Computed properties of Sn2Zn3S3Se2 (R3m)

This crystal was built from Mg2Cd3S3Se2 (R3m; itself made from CdS by substitution) by replacing Mg by Sn, then replacing Cd by Zn.

VASP relaxed the cell in PBEsol, with PBE PAW potentials (S, Zn, Se, Sn_d), a 500 eV cutoff, Gaussian smearing of 0.1 eV. A copy was also relaxed with the machine-learned potential PET-OMat-S.

Computing times, on virtual CPUs of a shared Intel Xeon server
Method | k-points | One run
PBEsol (VASP) | 9×9×9 | 2.4 min on 8 CPUs
r2SCAN (VASP) | 9×9×9 | 11 min on 8 CPUs
HSE06 (VASP) | 5×5×5 | 80 min on 16 CPUs
PET-OMat-S | n/a | under 1 s on 1 CPU
One run is the wall time to compute the 10-atom cell from scratch, at fixed geometry with those k-points, plus any analysis of its bands, orbitals and charges, which differs between methods.

A machine-learned potential finds that this structure, once disturbed, distorts and gains at least 76 meV per atom. The formation energy's elemental references include the S8 molecule. The density of states is a broadened average over interpolated bands, and can be 20% or more from the value at the Fermi level itself.

The crystal is trigonal (R3m). Its primitive cell in extended XYZ format, in Å:
10
Lattice="-3.8941 0 0 1.947 -3.3724 0 1.947 1.1241 18.7972" pbc="T T T"
Sn 0 -2.248 7.937
Sn -1.947 -1.124 3.434
S 1.947 -1.124 12.435
S 0 0 9.412
S 0 -2.248 4.885
Se 0 -2.248 15.642
Se -1.947 -1.124 0.198
Zn 0 -2.248 18.131
Zn 1.947 -1.124 14.811
Zn 0 0 11.8

Method | Formation energy (eV/atom) | Volume per atom (Å³) | Density of states at E_F (states/eV per atom)
PBEsol | −0.489 | 24.69 | 0.15
PET-OMat-S | −0.522 | 26.43 | n/a

It has no band gap in PBEsol.

At 0 K, PET-OMat-S finds a vibration that is very soft or unstable.